Orthorhombic LaScNb2Si2 from first principles

LaScNb2Si2 was derived from ScNbSi (P4/nmm) by replacing 50% of the Sc by Lu in an ordered pattern, then rearranging the Lu and Sc atoms into a pattern of space group Ima2, then replacing Lu by La.

Structure relaxed by r2SCAN in our DFT code. Relaxed separately: the hybrid HSE06 (our DFT code), PBEsol (our DFT code) and the machine-learned potential SevenNet-0.

Computing times, on virtual CPUs of a shared AMD EPYC server
Method | k-points | One run
r2SCAN (our DFT code) | 5×5×5 | 3.5 min on 2 CPUs
r2SCAN (VASP) | 5×5×5 | not given
PBEsol (our DFT code) | 5×5×5 | 3.8 min on 1 CPU
r2SCAN+SOC (our DFT code) | 5×5×5 | 2.5 min on 6 CPUs
HSEsol (our DFT code) | 5×5×5 | 94 s on 16 CPUs
HSE06 (our DFT code) | 5×5×5 | 1.9 min on 16 CPUs
SevenNet-0 | n/a | under 1 s on 1 CPU
One run is the wall time to compute the 24-atom cell from scratch, at fixed geometry with those k-points, plus any analysis of its bands, orbitals and charges, which differs between methods.

HSE06 tends to make a metal's bands too wide and its moments too large, so a GGA is often nearer to measurement. The density of states is a broadened average over interpolated bands, and can be 20% or more from the value at the Fermi level itself.

The crystal is orthorhombic, Ima2 (No. 46), with a = 8.072 Å, b = 7.808 Å, c = 16.074 Å. Its sites are Si 4a (0, 0, 0.8847), 4a (0, 0, 0.3859), 4b (3/4, 0.240, 0.1134), 4b (1/4, 0.241, 0.1165); La 4a (0, 0, 0.6843), 4b (3/4, 0.245, 0.3145); Sc 4a (0, 0, 0.1612), 4b (1/4, 0.247, 0.3394); Nb 8c (0.002, 0.248, 0.0013), 4b (1/4, 0.498, 0.4980), 4b (1/4, 0.002, 0.4995).

Property | Method and value
Formation energy (eV/atom) | r2SCAN gives −0.601, HSE06 gives −0.646, PBEsol gives −0.581, SevenNet-0 gives −0.572
Volume per atom (Å³) | r2SCAN gives 21.11, HSE06 gives 20.98, PBEsol gives 20.24, SevenNet-0 gives 20.86
Bulk modulus (GPa) | SevenNet-0 gives 93
Density of states within 0.4 eV of E_F (states/eV per atom) | r2SCAN gives 0.68, HSE06 gives 0.54, PBEsol gives 0.74

It has no band gap in r2SCAN. It has none in HSEsol or HSE06 either.

At 0 K, SevenNet-0 finds no imaginary vibration at the zone centre.